Crystal record: LuAlLa6O2 (Pmma)

This crystal was built from GdLa3O (Pm-3m) by replacing Gd by Lu, then making a 2 + 2 superlattice of Lu and Y (110) planes (on the ordered crystal's own axes), then replacing Y by Al.

The geometry is from r2SCAN (our DFT code, 500 eV cutoff) under symmetry constraints. Single-point runs followed with the hybrid HSE06 (our DFT code). Values from PBEsol (our DFT code) and the machine-learned potential MACE-MPA-0 follow a separate relaxation.

Computing times, on virtual CPUs of a shared AMD EPYC server
Method | k-points | One run
r2SCAN (our DFT code) | 7×5×3 | 2.5 min on 2 CPUs
r2SCAN (GPAW) | 7×5×3 | not given
PBEsol (our DFT code) | 7×5×3 | 77 s on 2 CPUs
r2SCAN+D3(BJ) (our DFT code) | 7×5×3 | 78 s on 2 CPUs
HSE06 (our DFT code) | 7×5×3 | 57 s on 16 CPUs
MACE-MPA-0 | n/a | under 1 s on 1 CPU
One run is the wall time to compute the 20-atom cell from scratch, at fixed geometry with those k-points, plus any analysis of its bands, orbitals and charges, which differs between methods.

HSE06 tends to make a metal's bands too wide and its moments too large, so a GGA is often nearer to measurement. The density of states is a broadened average over interpolated bands, and can be 20% or more from the value at the Fermi level itself.

data_LuAlLa6O2
_symmetry_space_group_name_H-M 'Pmma'
_symmetry_Int_Tables_number 51
_cell_length_a 7.226
_cell_length_b 5.09
_cell_length_c 14.481
_cell_angle_alpha 90
_cell_angle_beta 90
_cell_angle_gamma 90
loop_
_atom_site_label
_atom_site_fract_x
_atom_site_fract_y
_atom_site_fract_z
O1 0.25 0.5 0.6212
O2 0.25 0.5 0.1308
La1 0 0.5 0.5
La2 0 0.5 0
La3 0.0047 0.5 0.2552
La4 0.25 0 0.6209
La5 0.25 0 0.1295
Al1 0.25 0 0.3794
Lu1 0.75 0 0.1219

Property | Method and value
Formation energy (eV/atom) | r2SCAN gives −1.329, PBEsol gives −1.256, MACE-MPA-0 gives −1.286
Volume per atom (Å³) | r2SCAN gives 26.63, PBEsol gives 25.32, MACE-MPA-0 gives 26.49
Bulk modulus (GPa) | MACE-MPA-0 gives 59
Density of states within 0.4 eV of E_F (states/eV per atom) | r2SCAN gives 0.83, HSE06 gives 0.66, PBEsol gives 0.88

It has no band gap in r2SCAN. It has none in HSE06 either.

At 0 K, MACE-MPA-0 finds a vibration that is very soft or unstable.